CaMn2Si2O8 (P1)

The starting structure is that of BaAl2Si2O8 (P-3), with Al replaced by Mn, and Ba replaced by Ca.

VASP relaxed the atoms and the lattice in PBE+U, with PBE PAW potentials (O, Si, Ca_pv, Mn_pv), a 520 eV cutoff, Gaussian smearing of 0.05 eV, U = 3.9 eV on Mn d and 5×5×3 k-points along the computed cell's own vectors. r2SCAN was run once at that geometry, with no U, from the same starting spins. The spins are collinear and spin–orbit coupling is left out, so no moment has an orbital part. An atom's moment is the part within a sphere round it, so the atoms' moments needn't add up to the cell's. In a test, such moments on V to Ni lay typically 0.2 to 0.4 μB from measured ordered moments. In a test, a search of spin orders like the one below ended with antiparallel spins for three in four known antiferromagnets, and with parallel ones for seven in eight ferromagnets.

Computing times, on virtual CPUs of a shared server
Method | k-points | Work | Runs | Total CPU time
PBE+U (VASP) | 5×5×3 | 1 cell of 13 atoms, relaxed | 30 | 5 h
r2SCAN (VASP) | 5×5×3 | 1 cell of 13 atoms, fixed geometry | 1 | 29 min
A total includes any relaxation, mostly from another method's geometry, and further runs for band edges, spin states, other properties or references, whose cells and meshes can differ.

The PBE+U formation energy is against the pure elements, each relaxed by the same method but with no U on Mn. It includes the fitted corrections of Wang et al. (2021) that the Materials Project uses: −0.687 eV for each O and −1.668 eV for each Mn. In a test on known compounds, such values lay typically 0.05 eV per atom from measured enthalpies, and over 0.18 in one case of ten. It doesn't show whether the crystal is stable against other compounds.

The crystal is triclinic (P1). Its 13-atom cell in JSON:
{"lattice_angstrom": [[5.0194, 0.0042, -0.0253], [-2.5061, 4.394, 0.2441], [-0.0379, 0.4004, 7.6592]], "species": ["O", "O", "O", "O", "O", "O", "O", "O", "Si", "Si", "Ca", "Mn", "Mn"], "fractional": [[0.8016, 0.351, 0.448], [0.4389, 0.6162, 0.5475], [0.6411, 0.026, 0.7921], [0.3987, 0.418, 0.854], [0.0454, 0.7041, 0.7592], [0.3143, 0.9922, 0.2412], [0.5774, 0.5977, 0.2037], [0.942, 0.3664, 0.1404], [0.6328, 0.3051, 0.2527], [0.3608, 0.6965, 0.7428], [0.978, 0.968, 0.9985], [0.6359, 0.3811, 0.6692], [0.2256, 0.5504, 0.3282]]}

Spin moments in μB, in the same order of atoms:
PBE+U: −0.03 −0.03 0.00 −0.05 0.05 0.05 −0.01 −0.04 0.01 0.01 0.01 3.87 3.86
r2SCAN: −0.01 0.00 0.02 −0.02 0.08 0.08 0.02 −0.02 0.01 0.01 0.01 3.73 3.73

Net spin moment of the 13-atom cell: PBE+U gives 8.00 μB, r2SCAN gives 8.00 μB
Formation energy: PBE+U gives −2.795 eV/atom
Volume: PBE+U gives 12.96 Å³ per atom

In PBE+U the state given has parallel spins, and a gap at the computed k-points. Its spins started with sizes of 5 μB on Mn. The crystal was first relaxed from a start with parallel spins, and two other patterns of signs were then tried at that geometry. The first state was taken further. The nearest other had antiparallel spins that cancel, and lay 3 meV per atom of Mn above it. So small a difference leaves the true order open. While the symmetry was kept, the lowest of these states had partly filled d levels and no gap. So it was relaxed again with no symmetry, which lets the d orbitals fill otherwise. That lowered it by 114 meV per atom, and gave the structure and values here. The orders weren't compared again. Any distortions of under 0.02 Å were then averaged out. The crystal started in the space group P-3 and ended in P1. That change may belong to this one state at 0 K, and need not be seen in a sample.